Computed properties of TiHfCN (R-3m)

The starting structure is that of TiN (Fm-3m), with 1/2 of the Ti replaced by Hf and 1/2 of the N replaced by C in one ordered arrangement.

How was it computed?
PBEsol: plane-wave DFT, gave the structure
MACE-MPA-0: machine-learned potential, relaxed for itself

Computing times, on virtual CPUs of a shared Intel Xeon (Granite Rapids) server
Method | k-points | One run
PBEsol | 13×13×13 | 78 s on 4 CPUs
MACE-MPA-0 | n/a | under 1 s on 1 CPU
One run is the wall time to compute the 8-atom cell from scratch, at fixed geometry with those k-points, plus any analysis of its bands, orbitals and charges, which differs between methods.

The density of states is a broadened average over interpolated bands, and can be 20% or more from the value at the Fermi level itself. The formation energy's elemental references include diamond-cubic C.

What does the calculation predict?
Property | PBEsol | MACE-MPA-0
Formation energy (eV/atom) | −1.418 | −1.368
Volume per atom (Å³) | 10.76 | 11.09
Bulk modulus (GPa) | n/a | 262
Density of states at E_F (states/eV per atom) | 0.31 | n/a

It has no band gap in PBEsol.

What is known of its stability?
At 0 K, MACE-MPA-0 finds no imaginary vibration in a supercell of 32 atoms.

Where are the atoms?
The crystal is trigonal (R-3m). Its primitive cell in fractional coordinates:
a, b, c = 3.129, 3.129, 10.307 Å; α, β, γ = 98.73°, 98.73°, 60°
C 0.6263 0.6263 0.8788
C 0.3737 0.3737 0.1212
N 0.8721 0.8721 0.6163
N 0.1279 0.1279 0.3837
Ti 0 0 0
Ti 0.5 0.5 0.5
Hf 0.2502 0.2502 0.7506
Hf 0.7498 0.7498 0.2494